Relaxed structures: Hf3Ni7

The amount of Ti in Hf3Ni7 was varied, by putting it in place of one Hf atom (12-fold site) in cells of 40 and 20 atoms. In each cell the atoms and the lattice relaxed.

Hf3Ni7 (P-1), relaxed in r2SCAN:
{"group": "P-1", "cell": {"a": 6.457, "b": 6.528, "c": 7.549, "alpha": 102.68, "beta": 104.53, "gamma": 112.61}, "sites": [["Hf", "2i", 0.0003, 0.7727, 0.6304], ["Hf", "2i", 0.3404, 0.4726, 0.1232], ["Hf", "2i", 0.402, 0.0456, 0.2796], ["Ni", "1a", 0, 0, 0], ["Ni", "1h", 0.5, 0.5, 0.5], ["Ni", "2i", 0.0537, 0.1992, 0.7647], ["Ni", "2i", 0.1187, 0.6776, 0.9576], ["Ni", "2i", 0.221, 0.6719, 0.3911], ["Ni", "2i", 0.2711, 0.5624, 0.7163], ["Ni", "2i", 0.3207, 0.1452, 0.5965], ["Ni", "2i", 0.392, 0.1145, 0.9403]]}

Hf3Ni7 (P-1), relaxed in PBEsol:
{"group": "P-1", "cell": {"a": 6.426, "b": 6.507, "c": 7.513, "alpha": 102.58, "beta": 104.53, "gamma": 112.63}, "sites": [["Hf", "2i", 0.0003, 0.7731, 0.6308], ["Hf", "2i", 0.3409, 0.4728, 0.1233], ["Hf", "2i", 0.4017, 0.0453, 0.2791], ["Ni", "1a", 0, 0, 0], ["Ni", "1h", 0.5, 0.5, 0.5], ["Ni", "2i", 0.0539, 0.1993, 0.7647], ["Ni", "2i", 0.1187, 0.6776, 0.9576], ["Ni", "2i", 0.221, 0.6716, 0.3915], ["Ni", "2i", 0.2705, 0.562, 0.7152], ["Ni", "2i", 0.3212, 0.1445, 0.5961], ["Ni", "2i", 0.3934, 0.1158, 0.9406]]}

Hf3Ni7 (P-1), relaxed in HSE06:
{"group": "P-1", "cell": {"a": 6.497, "b": 6.526, "c": 7.551, "alpha": 102.74, "beta": 104.8, "gamma": 112.52}, "sites": [["Hf", "2i", 0.0021, 0.7705, 0.6285], ["Hf", "2i", 0.3383, 0.4725, 0.1215], ["Hf", "2i", 0.4008, 0.0427, 0.2769], ["Ni", "1a", 0, 0, 0], ["Ni", "1h", 0.5, 0.5, 0.5], ["Ni", "2i", 0.0515, 0.1955, 0.7613], ["Ni", "2i", 0.1167, 0.6765, 0.9571], ["Ni", "2i", 0.2258, 0.6737, 0.3926], ["Ni", "2i", 0.2743, 0.5646, 0.7167], ["Ni", "2i", 0.3201, 0.142, 0.5938], ["Ni", "2i", 0.3901, 0.1145, 0.9391]]}

Ti substituting for Hf (12-fold site) in Hf3Ni7 (P-1), 8.33% Ti, relaxed in r2SCAN:
40
Lattice="-3.9302 -5.9959 0.023 4.5294 -2.6151 6.8441 -4.4019 3.3827 6.8335" pbc="T T T"
Ni -3.919 -5.985 0.034
Ni -0.32 -1.762 1.643
Ti -1.273 0.401 2.487
Ni -2.447 -1.834 2.814
Ni -2.923 -4.305 3.414
Ni 0.497 -0.685 4.032
Ni -3.364 0.364 4.14
Ni -0.902 -5.628 4.165
Hf -0.644 -3.026 4.333
Ni -4.951 -4.541 4.806
Ni 1.485 -4.489 4.918
Hf -3.853 -2.173 4.94
Hf 2.578 -2.146 4.94
Ni -1.62 -0.809 5.267
Hf -2.686 -5.155 5.995
Hf -5.154 0.89 6.007
Ni 0.444 -1.782 6.437
Ni -5.978 -1.748 6.452
Ni -2.706 1.56 6.512
Ni -0.253 -4.462 6.553
Ni -1.908 -2.633 6.858
Ni -3.539 -0.786 7.137
Ni -1.032 -6.801 7.189
Ni -4.258 -3.473 7.25
Ni 2.197 -3.4 7.297
Hf 1.391 -6.067 7.733
Hf -1.109 -0.106 7.713
Ni -2.22 -4.466 8.451
Hf -6.407 -3.06 8.755
Hf 0.021 -3.094 8.764
Ni 1.198 -0.795 8.808
Ni -5.258 -0.716 8.784
Hf -3.167 -2.216 9.37
Ni -0.428 -5.658 9.529
Ni -2.918 0.403 9.519
Ni -4.382 -4.511 9.642
Ni -0.879 -0.924 10.267
Ni -1.342 -3.3 10.941
Hf -2.538 -5.625 11.179
Ni -3.513 -3.404 12.109

Ti substituting for Hf (12-fold site) in Hf3Ni7 (P-1), 8.33% Ti, relaxed in PBEsol:
40
Lattice="-3.9107 -5.9709 0.0186 4.5075 -2.5996 6.8164 -4.3826 3.3754 6.8119" pbc="T T T"
Ni -3.899 -5.961 0.03
Ni -0.32 -1.754 1.637
Ti -1.264 0.401 2.476
Ni -2.441 -1.818 2.806
Ni -2.908 -4.283 3.397
Ni 0.498 -0.683 4.014
Ni -0.897 -5.6 4.14
Ni -3.349 0.367 4.121
Hf -0.643 -3.008 4.316
Ni -4.929 -4.518 4.778
Ni 1.479 -4.466 4.887
Hf -3.836 -2.16 4.924
Hf 2.565 -2.131 4.925
Ni -1.613 -0.8 5.251
Hf -2.675 -5.13 5.966
Hf -5.133 0.892 5.986
Ni 0.445 -1.763 6.414
Ni -5.946 -1.728 6.429
Ni -0.251 -4.439 6.521
Ni -2.693 1.558 6.488
Ni -1.9 -2.618 6.831
Ni -3.522 -0.775 7.112
Ni -1.028 -6.766 7.161
Ni -4.242 -3.459 7.219
Ni 2.181 -3.387 7.265
Hf 1.387 -6.034 7.702
Hf -1.101 -0.098 7.688
Ni -2.212 -4.444 8.415
Hf 0.017 -3.077 8.725
Hf -6.378 -3.04 8.717
Ni 1.191 -0.79 8.785
Ni -5.234 -0.707 8.759
Hf -3.15 -2.2 9.331
Ni -0.427 -5.63 9.493
Ni -2.905 0.408 9.49
Ni -4.367 -4.478 9.608
Ni -0.876 -0.91 10.229
Ni -1.332 -3.28 10.897
Hf -2.529 -5.591 11.136
Ni -3.498 -3.378 12.065

Ti substituting for Hf (12-fold site) in Hf3Ni7 (P-1), 8.33% Ti, relaxed in HSE06:
40
Lattice="-3.9713 -6.003 0.0287 4.5495 -2.6069 6.825 -4.4284 3.3674 6.8172" pbc="T T T"
Ni -0.33 -1.733 1.667
Ti -1.324 0.403 2.503
Ni -2.481 -1.844 2.812
Ni -2.953 -4.31 3.412
Ni 0.508 -0.685 4.019
Ni -3.415 0.346 4.129
Ni -0.949 -5.634 4.153
Hf -0.635 -3.032 4.309
Ni -4.984 -4.549 4.809
Ni 1.496 -4.474 4.912
Hf -3.889 -2.18 4.941
Hf 2.584 -2.132 4.941
Ni -1.636 -0.835 5.229
Hf -2.706 -5.164 6.007
Hf -5.183 0.87 6.013
Ni -6.034 -1.766 6.429
Ni 0.428 -1.78 6.412
Ni -0.277 -4.469 6.539
Ni -2.738 1.547 6.502
Ni -8.384 -2.627 6.849
Ni -1.931 -2.641 6.845
Ni -3.562 -0.797 7.119
Ni -1.051 -6.809 7.179
Ni -4.292 -3.49 7.243
Ni 2.212 -3.394 7.288
Hf 1.364 -6.073 7.698
Hf -1.136 -0.11 7.676
Ni -2.251 -4.453 8.463
Hf -6.462 -3.082 8.727
Hf 0.018 -3.103 8.727
Ni 1.187 -0.803 8.781
Ni -5.318 -0.735 8.76
Hf -3.223 -2.217 9.363
Ni -0.425 -5.657 9.513
Ni -2.92 0.399 9.5
Ni -4.439 -4.519 9.633
Ni -0.894 -0.93 10.239
Ni -1.352 -3.319 10.897
Hf -2.552 -5.649 11.139
Ni -3.549 -3.435 12.051

Ti substituting for Hf (12-fold site) in Hf3Ni7 (P-1), 16.7% Ti, relaxed in r2SCAN:
20
Lattice="6.3956 -0.0111 -0.0254 -2.4963 5.9733 -0.0431 -1.9077 -2.6378 6.8805" pbc="T T T"
Ni -2.494 5.964 -0.022
Ni 4.778 1.806 0.294
Ni 1.567 5.165 0.381
Hf 0.806 2.526 0.891
Ni 3.556 4.145 1.566
Hf 1.89 -0.485 1.899
Ni 3.095 1.798 1.941
Ti 5.132 0.379 2.446
Ni -1.044 2.938 2.66
Ni 1.458 4.164 2.795
Ni 0.995 1.66 3.387
Ni 0.466 -0.709 4.04
Ni 3.036 0.328 4.116
Hf 3.241 2.927 4.297
Ni -1.028 1.431 4.776
Hf 0.044 3.793 4.912
Ni -1.63 -0.811 5.322
Hf 1.23 0.818 5.972
Ni 0.431 -1.786 6.467
Ni -2.708 1.493 6.504

Ti substituting for Hf (12-fold site) in Hf3Ni7 (P-1), 16.7% Ti, relaxed in PBEsol:
20
Lattice="6.3655 -0.0115 -0.0262 -2.485 5.948 -0.0385 -1.8995 -2.6218 6.8556" pbc="T T T"
Ni -2.482 5.937 -0.017
Ni 4.756 1.801 0.296
Ni 1.554 5.138 0.381
Hf 0.806 2.518 0.892
Ni 3.536 4.125 1.564
Hf 1.878 -0.484 1.887
Ni 3.081 1.785 1.944
Ti 5.113 0.378 2.433
Ni -1.04 2.925 2.656
Ni 1.444 4.154 2.792
Ni 0.991 1.656 3.375
Ni 0.467 -0.706 4.024
Ni 3.022 0.331 4.097
Hf 3.223 2.921 4.286
Ni -1.025 1.428 4.752
Hf 0.042 3.78 4.902
Ni -1.624 -0.803 5.309
Hf 1.222 0.819 5.949
Ni 0.431 -1.769 6.445
Ni -2.695 1.491 6.479

Ti substituting for Hf (12-fold site) in Hf3Ni7 (P-1), 16.7% Ti, relaxed in HSE06:
20
Lattice="6.444 0.004 -0.0293 -2.5011 5.9658 -0.0338 -1.9326 -2.6329 6.8501" pbc="T T T"
Ni -2.494 5.954 -0.017
Ni 4.828 1.806 0.289
Ni 1.602 5.166 0.392
Hf 0.797 2.518 0.864
Ni 3.591 4.192 1.6
Hf 1.909 -0.479 1.88
Ni 3.108 1.811 1.921
Ti 5.121 0.4 2.462
Ni -1.022 2.941 2.651
Ni 1.46 4.159 2.784
Ni 1.008 1.67 3.374
Ni 0.486 -0.699 4.022
Ni 3.03 0.338 4.097
Hf 3.3 2.934 4.26
Ni -1.019 1.443 4.778
Hf 0.051 3.804 4.905
Ni -1.646 -0.834 5.261
Hf 1.255 0.83 5.977
Ni 0.419 -1.775 6.424
Ni -2.742 1.494 6.491
